AuGaPAs (Pm)

This crystal was modelled from InGaPAs (Pm; itself made from InGaAs2 by substitution) by replacing In by Au.

Method
VASP relaxed the cell in PBE, with PBE PAW potentials (P, Ga_d, As, Au), a 450 eV cutoff, Gaussian smearing of 0.1 eV. A copy was also relaxed with the machine-learned potential PET-MAD-S 1.6.

Computing times, on virtual CPUs of a shared server
Method | k-points | One run
PBE (VASP) | 6×8×3 | 2.7 min on 4 CPUs
PET-MAD-S 1.6 | n/a | under 1 s on 1 CPU
One run is the wall time to compute the 12-atom cell from scratch, at fixed geometry with those k-points, plus any analysis of its bands, orbitals and charges, which differs between methods.

The density of states is a broadened average over interpolated bands, and can be 20% or more from the value at the Fermi level itself. The formation energy's elemental references include orthorhombic P.

Structure
Monoclinic, Pm (No. 6), with a = 6.010 Å, b = 3.891 Å, c = 11.558 Å, β = 90.3°
P 1b (0.765, 1/2, 0.6642), 1a (0.223, 0, 0.1729), 1b (0.751, 1/2, 0.3338)
Ga 1b (0.001, 1/2, 0.8276), 1b (0.989, 1/2, 0.4968), 1b (0.996, 1/2, 0.1746)
As 1a (0.253, 0, 0.8321), 1b (0.760, 1/2, 0.9989), 1a (0.243, 0, 0.4966)
Au 1a (0.486, 0, 0.0195), 1a (0.526, 0, 0.6622), 1a (0.508, 0, 0.3210)

Stability
At 0 K, PET-MAD-S 1.6 finds no imaginary vibration in a supercell of 48 atoms.

Properties
Property | Method and value
Formation energy (eV/atom) | PBE gives −0.058, PET-MAD-S 1.6 gives −0.054
Volume per atom (Å³) | PBE gives 22.52, PET-MAD-S 1.6 gives 21.85
Bulk modulus (GPa) | PET-MAD-S 1.6 gives 74
Density of states within 0.4 eV of E_F (states/eV per atom) | PBE gives 0.39

It has no band gap in PBE.